Cubic MnRuFeAl from first principles

The starting structure is a calculated one from the Open Quantum Materials Database.

How was it computed?
The geometry is from PBEsol (VASP, 500 eV cutoff) under symmetry constraints. Values from the machine-learned potential MACE-MPA-0 and r2SCAN (VASP) follow a separate relaxation.

Computing times, on virtual CPUs of a shared Intel Xeon server
Method | k-points | One run
PBEsol (VASP) | 12×12×12 | not given
r2SCAN (VASP) | 12×12×12 | not given
RPA@PBEsol (VASP) | n/a | not given
MACE-MPA-0 | n/a | under 1 s on 1 CPU
PBEsol+DMFT (w2dynamics) | 18×18×18 | 13 min on 8 CPUs
One run is the wall time to compute the 4-atom cell from scratch, at fixed geometry with those k-points, plus any analysis of its bands, orbitals and charges, which differs between methods. The RPA's time for a cell covers about twenty starts of its program, on the primitive cell and several k-meshes, which count as one run. DMFT's k-points and times are for primitive cells, which can have fewer atoms, and one run covers its bands and all the iterations of its loop.

The formation energy's elemental references include antiferromagnetic fcc Mn. The density of states is a broadened average over interpolated bands, and can be 20% or more from the value at the Fermi level itself. Bulk MnRuFeAl was computed with parallel spins. At its relaxed geometry under PBEsol, the lower of two antiparallel starts ends about 50 meV per magnetic atom lower, so the moment, gap and stability given are not the ground state's.

Where are the atoms?
data_MnRuFeAl
_symmetry_space_group_name_H-M 'F-43m'
_symmetry_Int_Tables_number 216
_cell_length_a 5.771
_cell_length_b 5.771
_cell_length_c 5.771
_cell_angle_alpha 90
_cell_angle_beta 90
_cell_angle_gamma 90
loop_
_atom_site_label
_atom_site_fract_x
_atom_site_fract_y
_atom_site_fract_z
Al1 0 0 0.5
Mn1 0 0 0
Fe1 0.25 0.25 0.25
Ru1 0.25 0.25 0.75

What does the calculation predict?
Property | PBEsol | MACE-MPA-0 | r2SCAN
Formation energy (eV/atom) | −0.265 | −0.271 | n/a
Spin moment per atom (μB) | 0.51 | n/a | 1.53
Volume per atom (Å³) | 12.02 | 12.87 | n/a
Bulk modulus (GPa) | 221 | 181 | n/a
Density of states at E_F (states/eV per atom) | 0.32 | n/a | 1.46
Shear modulus (GPa) | 129 | 85 | n/a

It has no band gap in PBEsol, and the states at the Fermi level are mainly Fe d, Mn d and Ru d. The hybrid HSE06 in the program VASP has no result, as it failed a test of convergence. Dynamical mean-field theory (PBEsol+DMFT in w2dynamics; U = 6.6 eV and J = 0.82 eV on Fe d; U = 6 eV and J = 0.76 eV on Mn d; U = 4.7 eV and J = 0.62 eV on Ru d) describes the paramagnet at 600 K. Such results depend on U and J. The paramagnet is a bad metal, in which d electrons of Mn scatter too strongly to form quasiparticles, so it has no mass enhancement. It has unscreened d moments of up to 2.6 μB.

What is known of its stability?
At 0 K, PBEsol finds no imaginary vibration at the zone centre, though r2SCAN finds it unstable against strain. The RPA's numerical error is about 5 meV per atom in a crystal with a clear gap and 15 in one without (40 in a magnetic metal), or at times three times that, so it doesn't resolve smaller differences. Its formation energies count from magnetic elements whose own energies can be 0.1 to 0.2 eV per atom off. In RPA@PBEsol (VASP), at the PBEsol geometry and so with some strain energy, this crystal's formation energy from the elements is −0.273 eV/atom.